Relaxed structures: MgGeO3

The Mg and Ge atoms of MgGeO3 were arranged in different patterns on the sites that they share. All patterns used one cell of 20 atoms with 8 of these sites, and the atoms and the lattice relaxed.

MgGeO3 (R-3), R-3 order with 25% unlike pairs, relaxed in HSE06 (VASP):
{"group": "R-3", "cell": {"a": 4.936, "c": 13.74}, "sites": [["Ge", "6c", 0, 0, 0.3463], ["Mg", "6c", 0, 0, 0.1414], ["O", "18f", 0.0175, 0.3762, 0.9229]]}

MgGeO3 (R-3), R-3 order with 25% unlike pairs, relaxed in PBEsol (Quantum ESPRESSO):
{"group": "R-3", "cell": {"a": 4.965, "c": 13.78}, "sites": [["Ge", "6c", 0, 0, 0.3464], ["Mg", "6c", 0, 0, 0.141], ["O", "18f", 0.0182, 0.3766, 0.9223]]}

MgGeO3 (R-3), R-3 order with 25% unlike pairs, relaxed in r2SCAN (VASP):
{"group": "R-3", "cell": {"a": 4.945, "c": 13.727}, "sites": [["Ge", "6c", 0, 0, 0.3465], ["Mg", "6c", 0, 0, 0.1418], ["O", "18f", 0.0181, 0.3756, 0.9224]]}

MgGeO3 (R3), R3 order with 88% unlike pairs, relaxed in PBEsol (Quantum ESPRESSO):
{"group": "R3", "cell": {"a": 5.008, "c": 26.592}, "sites": [["Ge", "3a", 0, 0, 0.0739], ["Ge", "3a", 0, 0, 0.3258], ["Ge", "3a", 0, 0, 0.823], ["Ge", "3a", 0, 0, 0.9243], ["Mg", "3a", 0, 0, 0.1801], ["Mg", "3a", 0, 0, 0.4302], ["Mg", "3a", 0, 0, 0.5727], ["Mg", "3a", 0, 0, 0.6787], ["O", "9b", 0.0082, 0.6726, 0.2916], ["O", "9b", 0.0457, 0.3535, 0.041], ["O", "9b", 0.0497, 0.6976, 0.79], ["O", "9b", 0.0563, 0.3785, 0.5412]]}

MgGeO3 (R3), R3 order with 88% unlike pairs, relaxed in r2SCAN (VASP):
{"group": "R3", "cell": {"a": 4.983, "c": 26.543}, "sites": [["Ge", "3a", 0, 0, 0.0756], ["Ge", "3a", 0, 0, 0.1768], ["Ge", "3a", 0, 0, 0.6739], ["Ge", "3a", 0, 0, 0.9258], ["Mg", "3a", 0, 0, 0.3217], ["Mg", "3a", 0, 0, 0.427], ["Mg", "3a", 0, 0, 0.5701], ["Mg", "3a", 0, 0, 0.8202], ["O", "9b", 0.002, 0.661, 0.0417], ["O", "9b", 0.0106, 0.2884, 0.1254], ["O", "9b", 0.0182, 0.6359, 0.5434], ["O", "9b", 0.0194, 0.3785, 0.2924]]}

MgGeO3 (R-3), R-3 order with 62% unlike pairs, relaxed in HSE06 (VASP):
{"group": "R-3", "cell": {"a": 5.008, "c": 27.185}, "sites": [["Ge", "6c", 0, 0, 0.0823], ["Ge", "6c", 0, 0, 0.3252], ["Mg", "6c", 0, 0, 0.1802], ["Mg", "6c", 0, 0, 0.4294], ["O", "18f", 0.0066, 0.2975, 0.8801], ["O", "18f", 0.0087, 0.3166, 0.3708]]}

MgGeO3 (R-3), R-3 order with 62% unlike pairs, relaxed in PBEsol (Quantum ESPRESSO):
{"group": "R-3", "cell": {"a": 5.04, "c": 27.261}, "sites": [["Ge", "6c", 0, 0, 0.0823], ["Ge", "6c", 0, 0, 0.325], ["Mg", "6c", 0, 0, 0.1804], ["Mg", "6c", 0, 0, 0.4295], ["O", "18f", 0.0056, 0.7084, 0.8797], ["O", "18f", 0.0092, 0.6937, 0.3712]]}

MgGeO3 (R-3), R-3 order with 62% unlike pairs, relaxed in r2SCAN (VASP):
{"group": "R-3", "cell": {"a": 5.017, "c": 27.183}, "sites": [["Ge", "6c", 0, 0, 0.0823], ["Ge", "6c", 0, 0, 0.3252], ["Mg", "6c", 0, 0, 0.18], ["Mg", "6c", 0, 0, 0.4296], ["O", "18f", 0.0065, 0.2982, 0.8798], ["O", "18f", 0.0084, 0.3155, 0.3711]]}

MgGeO3 (R3), R3 order with 62% unlike pairs, relaxed in HSE06 (VASP):
{"group": "R3", "cell": {"a": 4.983, "c": 26.956}, "sites": [["Ge", "3a", 0, 0, 0.0763], ["Ge", "3a", 0, 0, 0.4234], ["Ge", "3a", 0, 0, 0.6708], ["Ge", "3a", 0, 0, 0.9222], ["Mg", "3a", 0, 0, 0.1831], ["Mg", "3a", 0, 0, 0.3157], ["Mg", "3a", 0, 0, 0.5705], ["Mg", "3a", 0, 0, 0.8242], ["O", "9b", 0.0039, 0.3188, 0.3764], ["O", "9b", 0.0105, 0.2966, 0.8794], ["O", "9b", 0.0159, 0.6326, 0.2959], ["O", "9b", 0.0169, 0.6353, 0.7862]]}

MgGeO3 (R3), R3 order with 62% unlike pairs, relaxed in PBEsol (Quantum ESPRESSO):
{"group": "R3", "cell": {"a": 5.016, "c": 27.043}, "sites": [["Ge", "3a", 0, 0, 0.0778], ["Ge", "3a", 0, 0, 0.3291], ["Ge", "3a", 0, 0, 0.5763], ["Ge", "3a", 0, 0, 0.9237], ["Mg", "3a", 0, 0, 0.176], ["Mg", "3a", 0, 0, 0.4295], ["Mg", "3a", 0, 0, 0.6841], ["Mg", "3a", 0, 0, 0.8168], ["O", "9b", 0.0196, 0.3502, 0.2904], ["O", "9b", 0.0467, 0.3703, 0.7876], ["O", "9b", 0.0485, 0.6974, 0.5466], ["O", "9b", 0.0491, 0.6988, 0.0377]]}

MgGeO3 (R3), R3 order with 62% unlike pairs, relaxed in r2SCAN (VASP):
{"group": "R3", "cell": {"a": 4.993, "c": 26.967}, "sites": [["Ge", "3a", 0, 0, 0.0779], ["Ge", "3a", 0, 0, 0.3293], ["Ge", "3a", 0, 0, 0.5762], ["Ge", "3a", 0, 0, 0.9236], ["Mg", "3a", 0, 0, 0.1757], ["Mg", "3a", 0, 0, 0.4294], ["Mg", "3a", 0, 0, 0.6838], ["Mg", "3a", 0, 0, 0.8171], ["O", "9b", 0.0195, 0.3495, 0.2904], ["O", "9b", 0.046, 0.3697, 0.7876], ["O", "9b", 0.0471, 0.696, 0.5467], ["O", "9b", 0.0486, 0.699, 0.0377]]}
